Relaxed structures: Ba2InNbO6

In Ba2InNbO6, every Nb atom was replaced by V, Sb or Ta. Each began in the structure of Ba2InNbO6, and the atoms and the lattice relaxed within its symmetry.

Ba2InNbO6 (P4/mmm), unstable to distortion according to a learned potential, relaxed in r2SCAN+rVV10:
{"group": "P4/mmm", "cell": {"a": 4.129, "c": 8.392}, "sites": [["Ba", "2g", 0, 0, 0.2321], ["In", "1c", 0.5, 0.5, 0], ["Nb", "1d", 0.5, 0.5, 0.5], ["O", "2e", 0, 0.5, 0.5], ["O", "2f", 0, 0.5, 0], ["O", "2h", 0.5, 0.5, 0.2705]]}

Ba2InVO6 (P4/mmm), unstable to distortion according to a learned potential, relaxed in r2SCAN:
{"group": "P4/mmm", "cell": {"a": 4.079, "c": 8.198}, "sites": [["Ba", "2g", 0, 0, 0.249], ["In", "1c", 0.5, 0.5, 0], ["O", "2e", 0, 0.5, 0.5], ["O", "2f", 0, 0.5, 0], ["O", "2h", 0.5, 0.5, 0.2824], ["V", "1d", 0.5, 0.5, 0.5]]}

Ba2InVO6 (P4/mmm), unstable to distortion according to a learned potential, relaxed in r2SCAN+rVV10:
{"group": "P4/mmm", "cell": {"a": 4.065, "c": 8.161}, "sites": [["Ba", "2g", 0, 0, 0.2489], ["In", "1c", 0.5, 0.5, 0], ["O", "2e", 0, 0.5, 0.5], ["O", "2f", 0, 0.5, 0], ["O", "2h", 0.5, 0.5, 0.2815], ["V", "1d", 0.5, 0.5, 0.5]]}

Ba2InSbO6 (P4/mmm), relaxed in r2SCAN+rVV10:
{"group": "P4/mmm", "cell": {"a": 4.13, "c": 8.385}, "sites": [["Ba", "2g", 0, 0, 0.2348], ["In", "1c", 0.5, 0.5, 0], ["O", "2e", 0, 0.5, 0.5], ["O", "2f", 0, 0.5, 0], ["O", "2h", 0.5, 0.5, 0.2716], ["Sb", "1d", 0.5, 0.5, 0.5]]}

Ba2InTaO6 (P4/mmm), unstable to distortion according to a learned potential, relaxed in r2SCAN:
{"group": "P4/mmm", "cell": {"a": 4.129, "c": 8.462}, "sites": [["Ba", "2g", 0, 0, 0.2309], ["In", "1c", 0.5, 0.5, 0], ["O", "2e", 0, 0.5, 0.5], ["O", "2f", 0, 0.5, 0], ["O", "2h", 0.5, 0.5, 0.2713], ["Ta", "1d", 0.5, 0.5, 0.5]]}

Ba2InTaO6 (P4/mmm), unstable to distortion according to a learned potential, relaxed in r2SCAN+rVV10:
{"group": "P4/mmm", "cell": {"a": 4.117, "c": 8.423}, "sites": [["Ba", "2g", 0, 0, 0.2309], ["In", "1c", 0.5, 0.5, 0], ["O", "2e", 0, 0.5, 0.5], ["O", "2f", 0, 0.5, 0], ["O", "2h", 0.5, 0.5, 0.2705], ["Ta", "1d", 0.5, 0.5, 0.5]]}

Ba2InVO6 (P4/mmm), held on the lattice of Ba2InNbO6, relaxed in r2SCAN:
{"group": "P4/mmm", "cell": {"a": 4.141, "c": 8.43}, "sites": [["Ba", "2g", 0, 0, 0.2498], ["In", "1c", 0.5, 0.5, 0], ["O", "2e", 0, 0.5, 0.5], ["O", "2f", 0, 0.5, 0], ["O", "2h", 0.5, 0.5, 0.2873], ["V", "1d", 0.5, 0.5, 0.5]]}

Ba2InVO6 (P4/mmm), held on the lattice of Ba2InNbO6, relaxed in PBEsol:
{"group": "P4/mmm", "cell": {"a": 4.121, "c": 8.384}, "sites": [["Ba", "2g", 0, 0, 0.2506], ["In", "1c", 0.5, 0.5, 0], ["O", "2e", 0, 0.5, 0.5], ["O", "2f", 0, 0.5, 0], ["O", "2h", 0.5, 0.5, 0.2859], ["V", "1d", 0.5, 0.5, 0.5]]}

Ba2InVO6 (P4/mmm), held on the lattice of Ba2InNbO6, relaxed in r2SCAN+rVV10:
{"group": "P4/mmm", "cell": {"a": 4.129, "c": 8.392}, "sites": [["Ba", "2g", 0, 0, 0.2496], ["In", "1c", 0.5, 0.5, 0], ["O", "2e", 0, 0.5, 0.5], ["O", "2f", 0, 0.5, 0], ["O", "2h", 0.5, 0.5, 0.2863], ["V", "1d", 0.5, 0.5, 0.5]]}
